Relaxed structures from a DFT study of Cr on B's site in BN (F-43m)

They can include metastable forms and reference structures, such as a clean host or a free molecule. Learned potentials proposed many of the starting structures, and made any amorphous part.

A periodic cell (B63CrN64, charge +2, atomic moments summing to 1 μB), relaxed in r2SCAN:
128
Lattice="-7.2194 0 7.2194 0 7.2194 7.2194 -7.2194 7.2194 0" pbc="T T T"
B -1.851 1.853 0.009
B -5.358 5.368 0.01
Cr -7.215 7.22 0.019
B -1.856 0.016 1.848
B -3.616 1.814 1.807
B -0.015 1.852 1.845
B -5.403 3.604 1.806
B -7.196 5.369 1.846
N -2.704 2.71 2.702
N -4.506 4.512 2.702
N -6.311 6.317 2.703
N -8.119 8.124 2.703
B -3.607 0.01 3.605
B -5.404 1.814 3.595
B -1.808 1.813 3.612
B -7.205 3.611 3.604
B -3.605 3.611 3.605
B -0.006 3.611 3.603
B -9.023 5.417 3.616
B -5.403 5.409 3.612
B -7.215 7.221 3.615
N -4.508 2.71 4.504
N -6.313 4.513 4.506
N -2.704 4.512 4.504
N -8.117 6.319 4.505
N -4.51 6.317 4.505
N -9.921 8.126 4.505
N -6.313 8.123 4.505
N -8.118 9.929 4.506
B -5.362 0.02 5.361
B -3.594 1.815 5.401
B -7.194 1.852 5.362
B -9.022 3.622 5.41
B -5.403 3.62 5.402
B -1.807 3.604 5.402
B -10.814 5.417 5.409
B -7.214 5.419 5.412
B -3.617 5.408 5.401
B -0.017 5.371 5.362
B -9.016 7.223 5.411
B -5.414 7.218 5.411
B -1.849 7.204 5.361
B -7.216 9.024 5.411
B -3.617 9.027 5.408
B -5.409 10.821 5.411
N -6.312 2.711 6.308
N -8.117 4.514 6.311
N -4.51 4.513 6.308
N -9.919 6.319 6.31
N -6.314 6.319 6.31
N -2.713 6.315 6.306
N -11.717 8.127 6.306
N -8.117 8.124 6.31
N -4.51 8.123 6.31
N -9.92 9.929 6.308
N -6.313 9.928 6.311
N -8.118 11.731 6.309
B -5.356 1.855 7.195
B -10.824 3.611 7.221
B -7.214 3.622 7.213
B -3.606 3.611 7.205
B -9.016 5.419 7.216
B -5.413 5.418 7.211
B -1.855 5.368 7.196
B -10.81 7.222 7.213
B -7.215 7.221 7.214
B -3.62 7.22 7.213
B -9.017 9.024 7.211
B -5.413 9.023 7.216
B -7.216 10.82 7.214
N -8.118 2.711 8.116
N -9.921 4.513 8.116
N -6.313 4.513 8.115
N -11.717 6.315 8.118
N -8.116 6.319 8.115
N -4.51 6.318 8.115
N -9.919 8.123 8.115
N -6.313 8.124 8.115
N -2.713 8.127 8.118
N -11.709 9.944 8.119
N -8.117 9.928 8.115
N -4.509 9.929 8.117
N -9.941 11.717 8.118
N -6.311 11.731 8.116
N -13.401 8.22 8.213
N -8.247 13.442 8.211
B -9.027 3.619 9.025
B -5.408 3.623 9.019
B -10.814 5.409 9.026
B -7.216 5.418 9.016
B -3.619 5.415 9.021
B -9.017 7.219 9.016
B -5.413 7.223 9.016
B -10.81 9.027 9.021
B -7.213 9.024 9.016
B -9.021 10.82 9.018
B -12.573 7.205 9.069
N -8.118 4.514 9.92
N -9.921 6.316 9.92
N -6.313 6.32 9.919
N -11.708 8.125 9.937
N -8.117 8.123 9.919
N -4.51 8.126 9.92
N -13.529 9.939 9.931
N -9.92 9.929 9.921
N -6.312 9.929 9.92
N -11.729 11.733 9.922
N -8.121 11.722 9.933
N -9.941 13.537 9.937
B -9.027 5.409 10.815
B -5.409 5.418 10.813
B -10.823 7.213 10.824
B -7.215 7.221 10.812
B -12.627 9.026 10.835
B -9.021 9.025 10.813
B -10.824 10.83 10.824
N -8.119 6.316 11.719
N -9.937 8.125 11.711
N -6.311 8.127 11.719
N -11.728 9.93 11.726
N -8.121 9.937 11.716
N -13.529 11.724 11.716
N -9.923 11.733 11.726
N -11.713 13.538 11.711
N -8.228 8.203 13.437
N -13.422 13.458 13.436
N -9.936 9.941 13.529
N -11.712 11.72 13.529

A periodic cell (B63CrN64, charge +2, net moment 1 μB), relaxed in HSE06:
128
Lattice="-7.2194 0 7.2194 0 7.2194 7.2194 -7.2194 7.2194 0" pbc="T T T"
B -1.858 1.858 0.015
B -5.352 5.365 0.015
Cr -7.216 7.221 0.015
B -3.62 1.816 1.809
B -5.402 3.602 1.808
B -1.862 0.024 1.853
B -0.02 1.858 1.851
B -7.191 5.364 1.851
B -5.349 7.199 1.853
N -2.705 2.711 2.701
N -4.506 4.512 2.701
N -6.311 6.316 2.703
N -8.12 8.125 2.703
B -3.607 0.01 3.606
B -5.403 1.815 3.594
B -1.81 1.817 3.614
B -7.207 3.611 3.605
B -3.605 3.611 3.605
B -9.022 5.417 3.617
B -5.401 5.406 3.615
B -7.215 7.221 3.617
B -5.408 9.025 3.617
N -4.506 2.711 4.503
N -6.312 4.513 4.505
N -2.705 4.512 4.503
N -8.117 6.319 4.504
N -4.51 6.317 4.504
N -9.92 8.126 4.504
N -6.313 8.123 4.505
N -8.118 9.929 4.505
B -5.356 0.024 5.358
B -3.591 1.817 5.399
B -7.19 1.855 5.359
B -9.022 3.621 5.411
B -5.402 3.621 5.4
B -1.808 3.602 5.4
B -10.812 5.416 5.41
B -7.214 5.419 5.412
B -3.619 5.406 5.399
B -0.02 5.368 5.359
B -9.016 7.223 5.411
B -5.414 7.218 5.412
B -1.855 7.198 5.357
B -7.217 9.024 5.412
B -3.618 9.026 5.41
B -5.409 10.821 5.412
N -6.31 2.712 6.307
N -8.117 4.513 6.31
N -4.51 4.513 6.308
N -9.919 6.319 6.31
N -6.313 6.318 6.309
N -2.716 6.313 6.304
N -11.714 8.129 6.304
N -8.117 8.124 6.309
N -4.511 8.123 6.31
N -9.919 9.929 6.307
N -6.314 9.929 6.311
N -8.119 11.731 6.307
B -5.351 1.859 7.189
B -10.825 3.611 7.222
B -7.215 3.624 7.213
B -3.606 3.611 7.205
B -9.016 5.418 7.216
B -5.414 5.418 7.212
B -1.86 5.364 7.19
B -10.807 7.222 7.214
B -7.215 7.221 7.214
B -3.623 7.221 7.214
B -9.016 9.024 7.212
B -5.414 9.024 7.216
B -7.216 10.819 7.213
N -8.119 2.711 8.116
N -9.92 4.513 8.116
N -6.313 4.513 8.114
N -11.714 6.313 8.119
N -8.117 6.318 8.115
N -4.511 6.318 8.114
N -9.919 8.124 8.114
N -6.313 8.124 8.115
N -2.716 8.129 8.119
N -11.711 9.942 8.117
N -8.117 9.929 8.114
N -4.51 9.93 8.116
N -9.939 11.719 8.117
N -6.311 11.732 8.116
N -13.406 8.21 8.201
N -8.243 13.453 8.2
B -9.028 3.621 9.028
B -5.409 3.623 9.019
B -10.811 5.406 9.029
B -7.216 5.419 9.016
B -3.62 5.416 9.021
B -9.016 7.219 9.017
B -5.414 7.223 9.017
B -10.809 9.026 9.021
B -7.213 9.023 9.016
B -9.021 10.819 9.018
N -8.118 4.513 9.919
N -9.92 6.316 9.92
N -6.314 6.319 9.919
N -11.71 8.124 9.934
N -8.117 8.123 9.919
N -4.511 8.126 9.92
N -13.53 9.937 9.929
N -9.92 9.928 9.92
N -6.312 9.929 9.919
N -11.729 11.733 9.921
N -8.119 11.724 9.929
N -9.939 13.538 9.934
B -7.223 3.612 10.824
B -9.027 5.407 10.814
B -5.409 5.418 10.813
B -10.823 7.213 10.825
B -7.215 7.221 10.81
B -9.021 9.024 10.814
B -10.824 10.83 10.825
N -8.12 6.315 11.72
N -9.936 8.124 11.713
N -6.31 8.127 11.72
N -11.728 9.929 11.725
N -8.12 9.935 11.717
N -13.529 11.726 11.717
N -9.921 11.733 11.725
N -11.713 13.538 11.712
N -8.227 8.195 13.446
N -13.423 13.466 13.446
N -9.936 9.939 13.531
N -11.713 11.722 13.53

A periodic cell (B63CrN64, charge +1, net moment 2 μB), relaxed in HSE06:
128
Lattice="-7.2194 0 7.2194 0 7.2194 7.2194 -7.2194 7.2194 0" pbc="T T T"
B -3.609 3.609 0.002
Cr -7.219 7.219 0.017
B -3.615 1.809 1.809
B -5.411 3.604 1.809
B -1.808 3.614 1.809
B -3.604 5.41 1.809
N -2.708 2.707 2.707
N -4.511 4.511 2.706
N -6.317 6.317 2.706
N -8.121 8.12 2.706
B -3.611 0.003 3.612
B -5.411 1.808 3.605
B -1.809 1.808 3.615
B -7.217 3.607 3.612
B -3.61 3.609 3.61
B -0.002 3.61 3.611
B -9.027 5.412 3.621
B -5.411 5.41 3.615
B -1.808 5.411 3.605
B -7.219 7.218 3.618
B -3.608 7.217 3.612
B -5.412 9.026 3.622
N -4.511 2.707 4.51
N -6.315 4.512 4.511
N -2.708 4.511 4.51
N -8.122 6.316 4.512
N -4.512 6.314 4.511
N -9.926 8.123 4.511
N -6.317 8.121 4.512
N -8.123 9.926 4.511
B -3.605 1.808 5.411
B -9.026 3.619 5.414
B -5.41 3.614 5.411
B -1.808 3.605 5.411
B -10.819 5.412 5.414
B -7.217 5.416 5.416
B -3.614 5.41 5.411
B -9.023 7.221 5.417
B -5.415 7.217 5.416
B -7.221 9.022 5.416
B -3.62 9.026 5.414
B -5.412 10.818 5.414
N -6.317 2.709 6.316
N -8.121 4.513 6.316
N -4.512 4.512 6.313
N -9.925 6.317 6.316
N -6.316 6.317 6.316
N -2.709 6.316 6.316
N -11.73 8.121 6.316
N -8.121 8.122 6.316
N -4.513 8.12 6.316
N -9.926 9.926 6.313
N -6.318 9.925 6.316
N -8.121 11.73 6.316
B -5.372 1.847 7.22
B -7.219 3.618 7.22
B -3.61 3.609 7.216
B -9.023 5.415 7.222
B -5.415 5.415 7.218
B -10.821 7.219 7.22
B -7.219 7.219 7.22
B -3.618 7.218 7.22
B -9.024 9.022 7.218
B -5.416 9.023 7.221
B -7.22 10.821 7.221
B -9.067 12.59 7.22
N -8.121 2.708 8.119
N -9.927 4.511 8.122
N -6.316 4.513 8.121
N -11.73 6.317 8.12
N -8.121 6.317 8.12
N -4.514 6.316 8.121
N -9.925 8.121 8.121
N -6.317 8.122 8.12
N -2.71 8.12 8.121
N -11.713 9.945 8.124
N -8.122 9.924 8.12
N -4.513 9.926 8.122
N -9.946 11.711 8.124
N -6.317 11.73 8.12
N -13.421 8.237 8.233
N -8.238 13.419 8.235
B -5.412 3.62 9.028
B -7.222 5.415 9.023
B -3.62 5.412 9.028
B -9.023 7.217 9.024
B -5.416 7.221 9.023
B -10.818 9.026 9.027
B -7.218 9.022 9.024
B -9.026 10.818 9.028
B -12.588 7.223 9.068
B -14.436 9.069 9.069
B -7.223 12.587 9.07
B -9.07 14.435 9.068
N -8.124 4.512 9.925
N -9.927 6.315 9.926
N -6.317 6.316 9.923
N -11.712 8.124 9.946
N -8.122 8.121 9.924
N -4.512 8.123 9.925
N -13.534 9.945 9.945
N -9.926 9.926 9.926
N -6.315 9.926 9.925
N -11.732 11.731 9.926
N -8.124 11.711 9.946
N -9.947 13.534 9.945
B -5.413 5.412 10.82
B -7.219 7.218 10.821
B -9.026 9.025 10.82
B -10.829 10.829 10.83
N -8.122 6.316 11.727
N -9.943 8.124 11.714
N -6.317 8.121 11.727
N -11.731 9.927 11.73
N -8.125 9.943 11.714
N -13.534 11.713 11.713
N -9.927 11.73 11.731
N -11.714 13.533 11.713
B -9.064 7.221 12.593
B -7.222 9.064 12.592
B -14.435 12.593 12.592
B -12.593 14.436 12.592
N -8.23 8.229 13.424
N -13.428 13.428 13.424
N -9.944 9.943 13.534
N -11.714 11.713 13.533
B -9.067 9.066 14.435
B -12.59 12.59 14.433

A periodic cell (B63CrN64, net moment 3 μB), relaxed in HSE06:
128
Lattice="-7.2194 0 7.2194 0 7.2194 7.2194 -7.2194 7.2194 0" pbc="T T T"
B -3.61 3.609 0
B -3.615 1.805 1.811
B -5.413 3.603 1.811
B -1.806 3.615 1.811
B -3.604 5.413 1.811
N -2.708 2.708 2.71
N -4.511 4.511 2.71
N -6.318 6.317 2.706
N -8.121 8.12 2.706
B -5.415 1.803 3.618
B -7.223 3.613 3.608
B -3.61 3.609 3.614
B -9.026 5.412 3.614
B -5.415 5.414 3.612
B -1.804 5.415 3.618
B -10.825 7.215 3.608
B -7.219 7.219 3.609
B -3.614 7.222 3.608
B -9.024 9.023 3.612
B -5.413 9.025 3.614
B -7.216 10.824 3.608
N -4.513 2.706 4.516
N -6.317 4.513 4.511
N -2.707 4.512 4.516
N -8.122 6.316 4.511
N -4.513 6.317 4.512
N -9.925 8.121 4.512
N -6.317 8.121 4.511
N -8.122 9.924 4.511
B -9.033 3.621 5.413
B -5.415 3.613 5.416
B -10.817 5.405 5.413
B -7.219 5.415 5.415
B -3.612 5.416 5.416
B -9.023 7.218 5.415
B -5.416 7.219 5.416
B -10.826 9.022 5.416
B -7.219 9.022 5.415
B -3.621 9.033 5.413
B -9.023 10.825 5.416
B -5.405 10.816 5.413
N -6.322 2.713 6.319
N -8.123 4.516 6.316
N -4.513 4.514 6.316
N -9.923 6.315 6.316
N -6.318 6.317 6.317
N -2.712 6.322 6.319
N -11.727 8.115 6.319
N -8.121 8.12 6.317
N -4.515 8.123 6.316
N -9.925 9.924 6.316
N -6.315 9.922 6.316
N -8.116 11.724 6.319
B -7.224 3.616 7.224
B -3.61 3.609 7.22
B -9.024 5.414 7.224
B -5.416 5.416 7.221
B -10.824 7.215 7.224
B -7.219 7.219 7.222
B -3.615 7.223 7.224
B -9.023 9.022 7.221
B -5.414 9.023 7.224
B -12.604 9.055 7.235
B -7.215 10.822 7.224
B -9.054 12.602 7.235
N -8.126 2.719 8.123
N -9.926 4.513 8.126
N -6.318 4.515 8.123
N -11.722 6.312 8.122
N -8.121 6.317 8.123
N -4.515 6.317 8.123
N -9.923 8.12 8.123
N -6.318 8.12 8.123
N -2.717 8.125 8.122
N -11.712 9.945 8.122
N -8.121 9.922 8.123
N -4.513 9.924 8.126
N -9.945 11.712 8.122
N -6.313 11.719 8.123
N -13.423 8.238 8.234
N -8.235 13.419 8.234
B -5.413 3.616 9.027
B -7.221 5.416 9.029
B -3.616 5.413 9.027
B -12.606 7.23 9.048
B -9.023 7.218 9.029
B -5.416 7.22 9.029
B -10.822 9.025 9.027
B -7.218 9.022 9.029
B -14.427 9.053 9.048
B -9.025 10.821 9.027
B -7.231 12.604 9.048
B -9.052 14.427 9.048
N -8.122 4.515 9.931
N -9.924 6.316 9.931
N -6.317 6.317 9.929
N -11.715 8.121 9.94
N -8.121 8.121 9.929
N -4.515 8.121 9.931
N -13.536 9.943 9.941
N -9.927 9.927 9.923
N -6.316 9.922 9.932
N -11.731 11.73 9.923
N -8.122 11.714 9.941
N -9.943 13.535 9.94
B -7.219 7.219 10.836
B -9.03 9.03 10.821
B -10.829 10.829 10.827
B -12.628 12.627 10.821
N -8.115 6.323 11.744
N -9.955 8.128 11.705
N -6.323 8.115 11.744
N -11.732 9.925 11.726
N -8.128 9.955 11.704
N -13.53 11.701 11.704
N -9.925 11.732 11.726
N -11.703 13.529 11.705
B -9.071 7.253 12.606
B -7.253 9.072 12.606
B -14.405 12.585 12.606
B -12.587 14.404 12.606
N -8.301 8.304 13.409
N -13.357 13.353 13.409
N -9.961 9.961 13.536
N -11.697 11.696 13.536
Cr -7.219 7.219 14.362
B -9.073 9.074 14.426
B -12.585 12.583 14.426

A periodic cell (B63CrN64, charge -1, net moment 4 μB), relaxed in HSE06:
128
Lattice="-7.2194 0 7.2194 0 7.2194 7.2194 -7.2194 7.2194 0" pbc="T T T"
N -2.707 2.706 2.706
N -4.513 4.512 2.706
N -6.317 6.317 2.719
N -8.121 8.12 2.719
B -3.61 3.609 3.611
B -5.415 5.416 3.614
B -7.219 7.218 3.613
B -9.024 9.021 3.614
N -4.513 2.706 4.513
N -6.315 4.512 4.514
N -2.706 4.512 4.513
N -8.123 6.315 4.515
N -4.51 6.317 4.515
N -9.929 8.121 4.515
N -6.316 8.123 4.515
N -8.124 9.925 4.514
B -5.415 3.609 5.419
B -7.219 5.413 5.416
B -3.604 5.418 5.42
B -9.027 7.218 5.417
B -5.412 7.22 5.417
B -10.835 9.019 5.42
B -7.219 9.024 5.416
B -9.023 10.828 5.419
N -6.319 2.713 6.319
N -8.123 4.514 6.316
N -4.51 4.514 6.318
N -9.927 6.316 6.316
N -6.316 6.317 6.318
N -2.701 6.322 6.321
N -11.738 8.116 6.321
N -8.122 8.12 6.318
N -4.511 8.122 6.316
N -9.928 9.924 6.317
N -6.316 9.923 6.316
N -8.119 11.725 6.319
B -7.221 3.609 7.222
B -9.027 5.414 7.22
B -5.412 5.414 7.222
B -10.837 7.218 7.222
B -7.219 7.219 7.221
B -3.602 7.22 7.222
B -9.027 9.023 7.222
B -5.412 9.024 7.22
B -10.829 10.828 7.227
B -7.218 10.829 7.222
B -12.616 9.05 7.255
B -9.041 12.606 7.255
N -8.121 2.717 8.119
N -9.929 4.514 8.121
N -6.315 4.515 8.122
N -11.734 6.32 8.117
N -8.122 6.317 8.12
N -4.511 6.316 8.122
N -9.927 8.121 8.122
N -6.316 8.12 8.12
N -2.705 8.118 8.117
N -11.709 9.95 8.125
N -8.123 9.923 8.122
N -4.51 9.924 8.12
N -9.949 11.707 8.125
N -6.317 11.721 8.119
N -13.404 8.277 8.292
N -8.254 13.38 8.292
B -9.024 3.611 9.021
B -10.833 5.418 9.021
B -7.22 5.413 9.026
B -9.027 7.219 9.025
B -5.412 7.218 9.025
B -10.825 9.026 9.032
B -7.219 9.024 9.025
B -3.605 9.02 9.02
B -12.632 10.834 9.033
B -9.026 10.823 9.033
B -5.415 10.826 9.021
B -10.833 12.63 9.032
B -12.618 7.246 9.053
B -14.419 9.052 9.056
B -7.239 12.605 9.056
B -9.04 14.411 9.053
N -8.124 4.513 9.924
N -9.928 6.317 9.923
N -6.315 6.315 9.922
N -8.123 8.123 9.922
N -4.51 8.121 9.923
N -9.928 9.926 9.925
N -6.314 9.924 9.924
N -11.73 11.73 9.925
N -11.707 8.122 9.952
N -13.538 9.956 9.956
N -8.12 11.701 9.956
N -9.951 13.535 9.952
B -9.023 5.418 10.828
B -10.83 7.226 10.829
B -7.219 7.219 10.828
B -12.63 9.03 10.836
B -9.029 9.031 10.823
B -5.415 9.02 10.828
B -14.434 10.828 10.829
B -10.829 10.828 10.83
B -7.224 10.83 10.829
B -12.629 12.626 10.823
B -9.028 12.627 10.836
B -10.828 14.431 10.829
N -8.121 6.319 11.72
N -9.955 8.124 11.701
N -6.318 8.119 11.72
N -11.731 9.926 11.73
N -8.122 9.959 11.697
N -13.536 11.698 11.697
N -9.927 11.731 11.729
N -11.703 13.532 11.701
B -9.044 7.256 12.602
B -10.833 9.03 12.63
B -7.249 9.055 12.599
B -12.628 10.822 12.629
B -9.03 10.835 12.629
B -14.409 12.602 12.599
B -10.824 12.626 12.63
B -12.614 14.401 12.602
N -8.277 8.299 13.357
N -13.381 13.358 13.357
N -9.954 9.955 13.533
N -11.704 11.702 13.533
Cr -7.22 7.218 14.432
B -9.04 9.049 14.405
B -10.829 10.828 14.43
B -12.618 12.608 14.405

A periodic cell (B63CrN64, charge -2, net moment 5 μB), relaxed in HSE06:
128
Lattice="-7.2194 0 7.2194 0 7.2194 7.2194 -7.2194 7.2194 0" pbc="T T T"
Cr 0 -0.001 -0.001
N -2.706 2.705 2.705
N -4.513 4.513 2.705
N -6.32 6.319 2.715
N -8.119 8.118 2.715
B -3.609 3.609 3.61
B -5.42 5.42 3.608
B -7.219 7.219 3.606
B -9.018 9.018 3.608
N -4.513 2.706 4.511
N -6.316 4.513 4.512
N -2.706 4.512 4.512
N -8.123 6.315 4.514
N -4.513 6.316 4.512
N -9.925 8.122 4.512
N -6.316 8.123 4.514
N -8.122 9.925 4.512
B -5.42 3.607 5.421
B -7.22 5.412 5.413
B -3.608 5.42 5.421
B -9.026 7.218 5.413
B -5.412 7.22 5.413
B -10.831 9.018 5.421
B -7.218 9.026 5.413
B -9.019 10.83 5.421
N -6.319 2.716 6.319
N -8.123 4.514 6.314
N -4.513 4.512 6.315
N -9.924 6.315 6.314
N -6.317 6.317 6.317
N -2.716 6.319 6.319
N -11.722 8.119 6.319
N -8.121 8.121 6.317
N -4.515 8.123 6.314
N -9.926 9.925 6.315
N -6.315 9.923 6.315
N -8.119 11.722 6.319
B -7.219 3.605 7.22
B -9.026 5.412 7.219
B -5.412 5.412 7.222
B -10.833 7.219 7.22
B -7.219 7.219 7.22
B -3.605 7.218 7.22
B -9.026 9.026 7.222
B -5.412 9.025 7.219
B -10.829 10.829 7.229
B -7.22 10.833 7.22
B -12.619 9.038 7.253
B -9.039 12.619 7.253
N -8.118 2.715 8.118
N -9.926 4.513 8.121
N -6.315 4.514 8.122
N -11.723 6.32 8.117
N -8.121 6.317 8.12
N -4.515 6.315 8.123
N -9.924 8.123 8.122
N -6.318 8.121 8.12
N -2.716 8.118 8.117
N -8.123 9.923 8.123
N -4.513 9.925 8.121
N -11.701 9.956 8.122
N -9.957 11.701 8.122
N -6.321 11.722 8.117
N -13.36 8.298 8.298
N -8.298 13.359 8.298
B -9.018 3.607 9.019
B -10.831 5.42 9.019
B -7.218 5.412 9.027
B -9.026 7.22 9.027
B -5.412 7.218 9.027
B -12.621 7.252 9.039
B -14.406 9.037 9.038
B -10.826 9.03 9.032
B -7.221 9.026 9.027
B -3.608 9.017 9.019
B -12.628 10.831 9.032
B -9.03 10.826 9.032
B -5.42 10.83 9.019
B -10.831 12.627 9.032
B -7.252 12.62 9.038
B -9.037 14.405 9.039
N -8.122 4.512 9.924
N -9.926 6.316 9.924
N -6.315 6.315 9.923
N -8.123 8.123 9.923
N -4.513 8.122 9.925
N -9.927 9.926 9.927
N -6.316 9.925 9.924
N -11.731 11.73 9.927
N -11.701 8.123 9.956
N -13.535 9.957 9.957
N -8.123 11.7 9.957
N -9.957 13.534 9.957
B -9.018 5.42 10.831
B -10.83 7.229 10.83
B -7.219 7.219 10.834
B -12.628 9.03 10.833
B -9.03 9.03 10.828
B -5.42 9.018 10.831
B -14.428 10.828 10.83
B -10.829 10.829 10.831
B -7.229 10.829 10.83
B -12.628 12.627 10.828
B -9.03 12.627 10.832
B -10.829 14.428 10.83
N -8.119 6.319 11.721
N -9.957 8.122 11.7
N -6.319 8.119 11.721
N -11.731 9.927 11.73
N -8.123 9.956 11.7
N -13.535 11.701 11.7
N -9.927 11.73 11.731
N -11.701 13.535 11.7
B -9.037 7.252 12.621
B -10.831 9.03 12.629
B -7.252 9.037 12.622
B -12.628 10.826 12.629
B -9.03 10.83 12.629
B -14.406 12.62 12.622
B -10.827 12.627 12.629
B -12.62 14.405 12.621
N -8.298 8.298 13.359
N -13.359 13.358 13.359
N -9.957 9.957 13.535
N -11.701 11.7 13.535
B -9.036 9.036 14.406
B -10.829 10.829 14.428
B -12.622 12.621 14.406

A periodic cell (B63CrN64, charge +3), relaxed in HSE06:
128
Lattice="-7.2194 0 7.2194 0 7.2194 7.2194 -7.2194 7.2194 0" pbc="T T T"
B -1.87 1.877 0.049
B -3.606 3.614 0.014
B -5.343 5.351 0.05
Cr -7.216 7.223 0.019
B -3.623 1.821 1.815
B -5.398 3.598 1.815
B -1.815 3.629 1.816
B -3.591 5.406 1.816
B -1.868 0.047 1.866
B -0.039 1.876 1.868
B -7.172 5.353 1.867
B -5.345 7.181 1.867
N -2.708 2.714 2.706
N -4.506 4.513 2.706
N -6.309 6.316 2.71
N -8.124 8.131 2.709
B -3.606 0.017 3.607
B -5.398 1.822 3.59
B -1.813 1.821 3.622
B -7.202 3.614 3.607
B -3.606 3.614 3.608
B -0.012 3.614 3.607
B -9.02 5.419 3.62
B -5.399 5.407 3.622
B -1.815 5.405 3.59
B -7.216 7.224 3.626
B -3.606 7.209 3.607
B -5.412 9.027 3.62
N -4.506 2.714 4.504
N -6.31 4.516 4.507
N -2.707 4.513 4.505
N -8.118 6.322 4.507
N -4.509 6.319 4.508
N -9.924 8.129 4.507
N -6.314 8.126 4.508
N -8.121 9.931 4.507
B -5.347 0.053 5.346
B -7.166 1.873 5.344
B -0.047 5.354 5.345
B -1.866 7.175 5.345
B -3.59 1.822 5.4
B -9.018 3.626 5.413
B -5.399 3.63 5.399
B -1.814 3.598 5.399
B -10.814 5.421 5.413
B -7.213 5.423 5.415
B -3.623 5.406 5.399
B -9.017 7.227 5.415
B -5.416 7.221 5.416
B -7.219 9.024 5.416
B -3.618 9.026 5.413
B -5.414 10.821 5.413
N -6.307 2.719 6.306
N -8.118 4.517 6.313
N -4.509 4.516 6.309
N -9.922 6.322 6.312
N -6.314 6.32 6.312
N -2.714 6.315 6.305
N -11.719 8.132 6.306
N -8.119 8.126 6.312
N -4.51 8.126 6.312
N -9.924 9.931 6.31
N -6.314 9.93 6.313
N -8.125 11.727 6.306
B -5.347 1.872 7.174
B -7.215 3.634 7.216
B -3.607 3.614 7.204
B -9.017 5.423 7.219
B -5.414 5.423 7.213
B -1.866 5.355 7.173
B -10.805 7.224 7.215
B -7.216 7.224 7.216
B -3.627 7.223 7.215
B -9.017 9.025 7.213
B -5.416 9.024 7.219
B -7.217 10.813 7.215
N -8.125 2.719 8.123
N -9.923 4.516 8.12
N -6.314 4.517 8.116
N -11.719 6.315 8.123
N -8.118 6.321 8.116
N -4.509 6.322 8.117
N -9.922 8.126 8.117
N -6.314 8.126 8.117
N -2.713 8.132 8.123
N -11.718 9.941 8.117
N -8.118 9.931 8.117
N -4.508 9.931 8.12
N -9.933 11.726 8.116
N -6.308 11.727 8.123
N -13.443 8.213 8.192
N -8.21 13.453 8.192
B -5.412 3.628 9.02
B -7.219 5.423 9.017
B -3.619 5.419 9.021
B -9.016 7.221 9.016
B -5.415 7.227 9.017
B -10.812 9.028 9.021
B -7.213 9.025 9.017
B -9.02 10.82 9.021
N -8.121 4.516 9.922
N -9.923 6.318 9.921
N -6.314 6.322 9.921
N -11.718 8.125 9.932
N -8.118 8.126 9.92
N -4.508 8.129 9.923
N -13.533 9.941 9.932
N -9.922 9.929 9.922
N -6.311 9.932 9.922
N -11.73 11.737 9.922
N -8.117 11.727 9.931
N -9.932 13.541 9.931
B -5.413 5.42 10.814
B -7.216 7.224 10.804
B -9.019 9.027 10.814
B -10.825 10.834 10.826
N -8.126 6.314 11.716
N -9.929 8.124 11.72
N -6.306 8.133 11.716
N -11.728 9.931 11.729
N -8.116 9.936 11.721
N -13.535 11.73 11.721
N -9.923 11.736 11.729
N -11.723 13.543 11.721
N -8.179 8.182 13.455
N -9.928 9.936 13.533
N -11.724 11.731 13.533
N -13.473 13.484 13.456
